Relaxed structures: Rb2CdNiF6

In Rb2CdNiF6, a fraction x of the Rb atoms was replaced by Cs. Every composition used one cell of 10 atoms with 2 of these sites, and the atoms and the lattice relaxed.

Rb2CdNiF6 (Fm-3m), spin-polarized, not the ground state, relaxed in B1WC (VASP):
{"group": "Fm-3m", "cell": {"a": 8.425}, "sites": [["Cd", "4a", 0, 0, 0], ["F", "24e", 0, 0, 0.2627], ["Ni", "4b", 0, 0, 0.5], ["Rb", "8c", 0.25, 0.25, 0.25]]}

Rb2CdNiF6 (Fm-3m), spin-polarized, not the ground state, relaxed in LDA+U (SIESTA):
{"group": "Fm-3m", "cell": {"a": 8.276}, "sites": [["Cd", "4a", 0, 0, 0], ["F", "24e", 0, 0, 0.2624], ["Ni", "4b", 0, 0, 0.5], ["Rb", "8c", 0.25, 0.25, 0.25]]}

CsRbCdNiF6 (F-43m), spin-polarized, not the ground state, relaxed in PBEsol (our DFT code):
{"group": "F-43m", "cell": {"a": 8.518}, "sites": [["Cd", "4a", 0, 0, 0], ["Cs", "4d", 0.25, 0.25, 0.75], ["F", "24f", 0, 0, 0.2627], ["Ni", "4b", 0, 0, 0.5], ["Rb", "4c", 0.25, 0.25, 0.25]]}

CsRbCdNiF6 (F-43m), spin-polarized, not the ground state, relaxed in r2SCAN (our DFT code):
{"group": "F-43m", "cell": {"a": 8.552}, "sites": [["Cd", "4a", 0, 0, 0], ["Cs", "4d", 0.25, 0.25, 0.75], ["F", "24f", 0, 0, 0.2625], ["Ni", "4b", 0, 0, 0.5], ["Rb", "4c", 0.25, 0.25, 0.25]]}

CsRbCdNiF6 (F-43m), spin-polarized, not the ground state, relaxed in B1WC (VASP):
{"group": "F-43m", "cell": {"a": 8.501}, "sites": [["Cd", "4a", 0, 0, 0], ["Cs", "4d", 0.25, 0.25, 0.75], ["F", "24f", 0, 0, 0.2629], ["Ni", "4b", 0, 0, 0.5], ["Rb", "4c", 0.25, 0.25, 0.25]]}

CsRbCdNiF6 (F-43m), spin-polarized, not the ground state, relaxed in LDA+U (SIESTA):
{"group": "F-43m", "cell": {"a": 8.348}, "sites": [["Cd", "4a", 0, 0, 0], ["Cs", "4d", 0.25, 0.25, 0.75], ["F", "24f", 0, 0, 0.2626], ["Ni", "4b", 0, 0, 0.5], ["Rb", "4c", 0.25, 0.25, 0.25]]}

Cs2CdNiF6 (Fm-3m), spin-polarized, not the ground state, relaxed in B1WC (VASP):
{"group": "Fm-3m", "cell": {"a": 8.568}, "sites": [["Cd", "4a", 0, 0, 0], ["Cs", "8c", 0.25, 0.25, 0.25], ["F", "24e", 0, 0, 0.2631], ["Ni", "4b", 0, 0, 0.5]]}

Cs2CdNiF6 (Fm-3m), spin-polarized, not the ground state, relaxed in LDA+U (SIESTA):
{"group": "Fm-3m", "cell": {"a": 8.412}, "sites": [["Cd", "4a", 0, 0, 0], ["Cs", "8c", 0.25, 0.25, 0.25], ["F", "24e", 0, 0, 0.2627], ["Ni", "4b", 0, 0, 0.5]]}
